Relaxed structures: Si3Ge5

In Si3Ge5, every Si atom was replaced by C or Sn. Each began in the structure of Si3Ge5, and the atoms and the lattice relaxed within its symmetry.

Si3Ge5 (P-43m), relaxed in LDA (VASP):
{"group": "P-43m", "cell": {"a": 5.558}, "sites": [["Ge", "1a", 0, 0, 0], ["Ge", "4e", 0.2529, 0.2529, 0.7471], ["Si", "3c", 0, 0.5, 0.5]]}

Si3Ge5 (P-43m), relaxed in SCAN (GPAW):
{"group": "P-43m", "cell": {"a": 5.573}, "sites": [["Ge", "1a", 0, 0, 0], ["Ge", "4e", 0.2528, 0.2528, 0.7472], ["Si", "3c", 0, 0.5, 0.5]]}

Ge5C3 (P-43m), relaxed in r2SCAN (VASP):
{"group": "P-43m", "cell": {"a": 4.866}, "sites": [["C", "3c", 0, 0.5, 0.5], ["Ge", "1a", 0, 0, 0], ["Ge", "4e", 0.2686, 0.2686, 0.7314]]}

Ge5C3 (P-43m), relaxed in LDA (VASP):
{"group": "P-43m", "cell": {"a": 4.85}, "sites": [["C", "3c", 0, 0.5, 0.5], ["Ge", "1a", 0, 0, 0], ["Ge", "4e", 0.2691, 0.2691, 0.7309]]}

Ge5C3 (P-43m), relaxed in SCAN (GPAW):
{"group": "P-43m", "cell": {"a": 4.868}, "sites": [["C", "3c", 0, 0.5, 0.5], ["Ge", "1a", 0, 0, 0], ["Ge", "4e", 0.2686, 0.2686, 0.7314]]}

Sn3Ge5 (P-43m), relaxed in SCAN (GPAW):
{"group": "P-43m", "cell": {"a": 6.006}, "sites": [["Ge", "1a", 0, 0, 0], ["Ge", "4e", 0.2409, 0.2409, 0.7591], ["Sn", "3c", 0, 0.5, 0.5]]}

Sn3Ge5 (P-43m), relaxed in LDA (CP2K):
{"group": "P-43m", "cell": {"a": 5.915}, "sites": [["Ge", "1a", 0, 0, 0], ["Ge", "4e", 0.2413, 0.2413, 0.7587], ["Sn", "3c", 0, 0.5, 0.5]]}
